Crystal record: Ca4Au4Sb3As (Imm2)

This crystal was modelled from CaAuAs (P63mc) by replacing 75% of the As by P in an ordered pattern, then replacing P by Sb.

How was it computed?
Structure relaxed by r2SCAN in a DFT program. Relaxed separately: PBEsol and the machine-learned potential PET-OMat-S.

Computing times, on virtual CPUs of a shared AMD EPYC server
Method | k-points | One run
r2SCAN | 7×7×7 | 3.3 min on 2 CPUs
PBEsol | 7×7×7 | 3.9 min on 1 CPU
HSEsol+SOC | 4×4×4 | 4.2 min on 16 CPUs
HSE06 | 7×7×7 | 1.9 min on 16 CPUs
PET-OMat-S | n/a | under 1 s on 1 CPU
One run is the wall time to compute the 12-atom cell from scratch, at fixed geometry with those k-points, plus any analysis of its bands, orbitals and charges, which differs between methods.

A machine-learned potential finds that this structure, once disturbed, distorts and gains at least 11 meV per atom.

Where are the atoms?
The crystal is orthorhombic (Imm2). Its primitive cell in extended XYZ format, in Å:
12
Lattice="-4.5916 0 0 0 7.964 0 2.2958 -3.982 -8.1477" pbc="T T T"
Ca 0 0.087 -0.026
Ca -2.296 3.913 -0.039
Ca -2.296 3.913 -4.02
Ca 0 0.087 -4.033
Sb -2.296 6.635 -2.03
Sb 0 -2.65 -6.072
Sb -2.296 1.332 -6.135
As 0 2.633 -2.03
Au -2.296 -1.32 -6.04
Au 0 2.662 -6.167
Au 0 5.196 -2.03
Au -2.296 1.405 -2.03

What does the calculation predict?
Formation energy (eV/atom): r2SCAN gives −0.928, PBEsol gives −0.823, PET-OMat-S gives −0.812
Volume per atom (Å³): r2SCAN gives 24.83, PBEsol gives 23.97, PET-OMat-S gives 25.18
Highest TO phonon at Γ (cm⁻¹): r2SCAN gives 204, PBEsol gives 203, PET-OMat-S gives 193

It has no band gap in r2SCAN. It has none in HSE06 either.

What is known of its stability?
At 0 K, r2SCAN finds it unstable, with imaginary vibration at the zone centre (down to 36i cm⁻¹).